Relaxed structures: Ti5Al2C3

In Ti5Al2C3, every Ti atom was replaced by Zr, Nb, Hf or Ta. Each began in the structure of Ti5Al2C3, and the atoms and the lattice relaxed within its symmetry.

Nb5Al2C3 (R-3m), relaxed in PBE (VASP):
{"group": "R-3m", "cell": {"a": 3.12, "c": 49.72}, "sites": [["Al", "6c", 0, 0, 0.4034], ["C", "3a", 0, 0, 0], ["C", "6c", 0, 0, 0.14], ["Nb", "3b", 0, 0, 0.5], ["Nb", "6c", 0, 0, 0.218], ["Nb", "6c", 0, 0, 0.3085]]}

Zr5Al2C3 (R-3m), held on the lattice of Ti5Al2C3, relaxed in PBE (VASP):
{"group": "R-3m", "cell": {"a": 3.075, "c": 48.568}, "sites": [["Al", "6c", 0, 0, 0.4031], ["C", "3a", 0, 0, 0], ["C", "6c", 0, 0, 0.1385], ["Zr", "3b", 0, 0, 0.5], ["Zr", "6c", 0, 0, 0.2196], ["Zr", "6c", 0, 0, 0.3073]]}
